Relaxed structures: TaMoN

The amount of Sb in TaMoN was varied, by putting it in place of one Mo atom in cells of 48, 24 and 12 atoms. In each cell the atoms and the lattice relaxed.

TaMoN (P4/nmm), relaxed in vdW-DF3-opt2 (Quantum ESPRESSO):
{"group": "P4/nmm", "origin": 2, "cell": {"a": 3.08, "c": 7.799}, "sites": [["Mo", "2c", 0.25, 0.25, 0.4032], ["N", "2c", 0.25, 0.25, 0.124], ["Ta", "2c", 0.25, 0.25, 0.8351]]}

TaMoN (P4/nmm), relaxed in r2SCAN+rVV10 (VASP):
{"group": "P4/nmm", "origin": 2, "cell": {"a": 3.076, "c": 7.818}, "sites": [["Mo", "2c", 0.25, 0.25, 0.403], ["N", "2c", 0.25, 0.25, 0.1228], ["Ta", "2c", 0.25, 0.25, 0.8333]]}

Sb substituting for Mo in TaMoN (P4/nmm), 6.25% Sb, relaxed in r2SCAN (our DFT code):
{"group": "I4mm", "cell": {"a": 8.676, "c": 15.851}, "sites": [["Mo", "2a", 0, 0, 0.3264], ["Mo", "4b", 0, 0.5, 0.3238], ["Mo", "8c", 0.2468, 0.2468, 0.8249], ["Mo", "8d", 0, 0.2516, 0.4227], ["Mo", "8d", 0, 0.2568, 0.9289], ["N", "2a", 0, 0, 0.1869], ["N", "2a", 0, 0, 0.6712], ["N", "4b", 0, 0.5, 0.1862], ["N", "8c", 0.2485, 0.2485, 0.1858], ["N", "8d", 0, 0.2502, 0.5624], ["N", "8d", 0, 0.2507, 0.0662], ["Sb", "2a", 0, 0, 0.8366], ["Ta", "2a", 0, 0, 0.0457], ["Ta", "2a", 0, 0, 0.5372], ["Ta", "4b", 0, 0.5, 0.0432], ["Ta", "8c", 0.2497, 0.2497, 0.5423], ["Ta", "8d", 0, 0.2463, 0.7054], ["Ta", "8d", 0, 0.2509, 0.2087]]}

Sb substituting for Mo in TaMoN (P4/nmm), 6.25% Sb, relaxed in PBEsol (our DFT code):
{"group": "I4mm", "cell": {"a": 8.647, "c": 15.71}, "sites": [["Mo", "2a", 0, 0, 0.3264], ["Mo", "4b", 0, 0.5, 0.3237], ["Mo", "8c", 0.2473, 0.2473, 0.825], ["Mo", "8d", 0, 0.2519, 0.4228], ["Mo", "8d", 0, 0.2569, 0.9288], ["N", "2a", 0, 0, 0.1878], ["N", "2a", 0, 0, 0.6712], ["N", "4b", 0, 0.5, 0.187], ["N", "8c", 0.2488, 0.2488, 0.1867], ["N", "8d", 0, 0.2498, 0.5614], ["N", "8d", 0, 0.2506, 0.0656], ["Sb", "2a", 0, 0, 0.8361], ["Ta", "2a", 0, 0, 0.0469], ["Ta", "2a", 0, 0, 0.5372], ["Ta", "4b", 0, 0.5, 0.0446], ["Ta", "8c", 0.2499, 0.2499, 0.5436], ["Ta", "8d", 0, 0.2462, 0.7042], ["Ta", "8d", 0, 0.2507, 0.2077]]}

Sb substituting for Mo in TaMoN (P4/nmm), 6.25% Sb, relaxed in HSE06 (our DFT code):
{"group": "I4mm", "cell": {"a": 8.649, "c": 15.752}, "sites": [["Mo", "2a", 0, 0, 0.3268], ["Mo", "4b", 0, 0.5, 0.324], ["Mo", "8c", 0.2466, 0.2466, 0.8252], ["Mo", "8d", 0, 0.2516, 0.4224], ["Mo", "8d", 0, 0.2569, 0.9286], ["N", "2a", 0, 0, 0.1872], ["N", "2a", 0, 0, 0.6714], ["N", "4b", 0, 0.5, 0.1864], ["N", "8c", 0.2486, 0.2486, 0.1863], ["N", "8d", 0, 0.2501, 0.5621], ["N", "8d", 0, 0.2507, 0.0658], ["Sb", "2a", 0, 0, 0.8372], ["Ta", "2a", 0, 0, 0.0455], ["Ta", "2a", 0, 0, 0.5371], ["Ta", "4b", 0, 0.5, 0.0432], ["Ta", "8c", 0.2495, 0.2495, 0.5424], ["Ta", "8d", 0, 0.2464, 0.7054], ["Ta", "8d", 0, 0.2509, 0.2086]]}

Sb substituting for Mo in TaMoN (P4/nmm), 12.5% Sb, relaxed in r2SCAN (our DFT code):
{"group": "I4mm", "cell": {"a": 6.126, "c": 16.043}, "sites": [["Mo", "2a", 0, 0, 0.8028], ["Mo", "4b", 0, 0.5, 0.3025], ["Mo", "8c", 0.2425, 0.2425, 0.6968], ["N", "2a", 0, 0, 0.4503], ["N", "2a", 0, 0, 0.941], ["N", "4b", 0, 0.5, 0.4401], ["N", "8c", 0.2492, 0.2492, 0.06], ["Sb", "2a", 0, 0, 0.2874], ["Ta", "2a", 0, 0, 0.0817], ["Ta", "2a", 0, 0, 0.5832], ["Ta", "4b", 0, 0.5, 0.0823], ["Ta", "8c", 0.2478, 0.2478, 0.4191]]}

Sb substituting for Mo in TaMoN (P4/nmm), 12.5% Sb, relaxed in PBEsol (our DFT code):
{"group": "I4mm", "cell": {"a": 6.104, "c": 15.908}, "sites": [["Mo", "2a", 0, 0, 0.8032], ["Mo", "4b", 0, 0.5, 0.3024], ["Mo", "8c", 0.2421, 0.2421, 0.6968], ["N", "2a", 0, 0, 0.4497], ["N", "2a", 0, 0, 0.9404], ["N", "4b", 0, 0.5, 0.4392], ["N", "8c", 0.2496, 0.2496, 0.0608], ["Sb", "2a", 0, 0, 0.2878], ["Ta", "2a", 0, 0, 0.0802], ["Ta", "2a", 0, 0, 0.5824], ["Ta", "4b", 0, 0.5, 0.0808], ["Ta", "8c", 0.2476, 0.2476, 0.4202]]}

Sb substituting for Mo in TaMoN (P4/nmm), 12.5% Sb, relaxed in HSE06 (our DFT code):
{"group": "I4mm", "cell": {"a": 6.111, "c": 15.921}, "sites": [["Mo", "2a", 0, 0, 0.8025], ["Mo", "4b", 0, 0.5, 0.3019], ["Mo", "8c", 0.2425, 0.2425, 0.6971], ["N", "2a", 0, 0, 0.4502], ["N", "2a", 0, 0, 0.9408], ["N", "4b", 0, 0.5, 0.4396], ["N", "8c", 0.2494, 0.2494, 0.0604], ["Sb", "2a", 0, 0, 0.2865], ["Ta", "2a", 0, 0, 0.0819], ["Ta", "2a", 0, 0, 0.5836], ["Ta", "4b", 0, 0.5, 0.0823], ["Ta", "8c", 0.2479, 0.2479, 0.4191]]}

Sb substituting for Mo in TaMoN (P4/nmm), 25% Sb, relaxed in r2SCAN (our DFT code):
12
Lattice="-3.0102 3.0102 0 -3.0102 -3.0102 0 0 3.0102 8.6504" pbc="T T T"
N -3.01 -1.505 1.007
N -3.01 1.505 1.007
Ta -4.515 0 1.366
Ta -1.505 0 1.367
Mo -3.01 -1.505 3.201
Mo -3.01 1.505 3.201
Sb -1.505 3.01 4.978
Mo -4.515 3.01 5.506
Ta -3.01 1.505 7.355
Ta -3.01 4.515 7.355
N -4.515 3.01 7.728
N -1.505 3.01 7.831

Sb substituting for Mo in TaMoN (P4/nmm), 25% Sb, relaxed in PBEsol (our DFT code):
12
Lattice="-3.0035 3.0035 0 -3.0035 -3.0035 0 0 3.0035 8.5161" pbc="T T T"
N -3.004 -1.502 1.001
N -3.004 1.502 1.001
Ta -4.505 0 1.329
Ta -1.502 0 1.345
Mo -3.004 -1.502 3.171
Mo -3.004 1.502 3.171
Sb -1.502 3.004 4.924
Mo -4.505 3.004 5.376
Ta -3.004 1.502 7.248
Ta -3.004 4.505 7.248
N -4.505 3.004 7.576
N -1.502 3.004 7.707

Sb substituting for Mo in TaMoN (P4/nmm), 25% Sb, relaxed in vdW-DF3-opt2 (Quantum ESPRESSO):
12
Lattice="-3.0151 3.0151 0 -3.0151 -3.0151 0 0 3.0151 8.5966" pbc="T T T"
N -3.015 -1.508 1.004
N -3.015 1.508 1.004
Ta -4.523 0 1.348
Ta -1.508 0 1.358
Mo -3.015 -1.508 3.198
Mo -3.015 1.508 3.198
Sb -1.508 3.015 4.961
Mo -4.523 3.015 5.439
Ta -3.015 1.508 7.313
Ta -3.015 4.523 7.313
N -4.523 3.015 7.662
N -1.508 3.015 7.782

Sb substituting for Mo in TaMoN (P4/nmm), 25% Sb, relaxed in r2SCAN+rVV10 (VASP):
12
Lattice="-3.0113 3.0113 0 -3.0113 -3.0113 0 0 3.0113 8.6177" pbc="T T T"
N -3.011 -1.506 1.002
N -3.011 1.506 1.002
Ta -4.517 0 1.365
Ta -1.506 0 1.368
Mo -3.011 -1.506 3.201
Mo -3.011 1.506 3.201
Sb -1.506 3.011 4.965
Mo -4.517 3.011 5.466
Ta -3.011 1.506 7.321
Ta -3.011 4.517 7.321
N -4.517 3.011 7.695
N -1.506 3.011 7.801

Sb substituting for Mo in TaMoN (P4/nmm), 25% Sb, relaxed in HSE06 (our DFT code):
12
Lattice="-3.0026 3.0026 0 -3.0026 -3.0026 0 0 3.0026 8.6037" pbc="T T T"
N -3.003 -1.501 1.011
N -3.003 1.501 1.011
Ta -4.504 0 1.354
Ta -1.501 0 1.361
Mo -3.003 -1.501 3.174
Mo -3.003 1.501 3.174
Sb -1.501 3.003 4.935
Mo -4.504 3.003 5.49
Ta -3.003 1.501 7.322
Ta -3.003 4.504 7.322
N -4.504 3.003 7.682
N -1.501 3.003 7.787
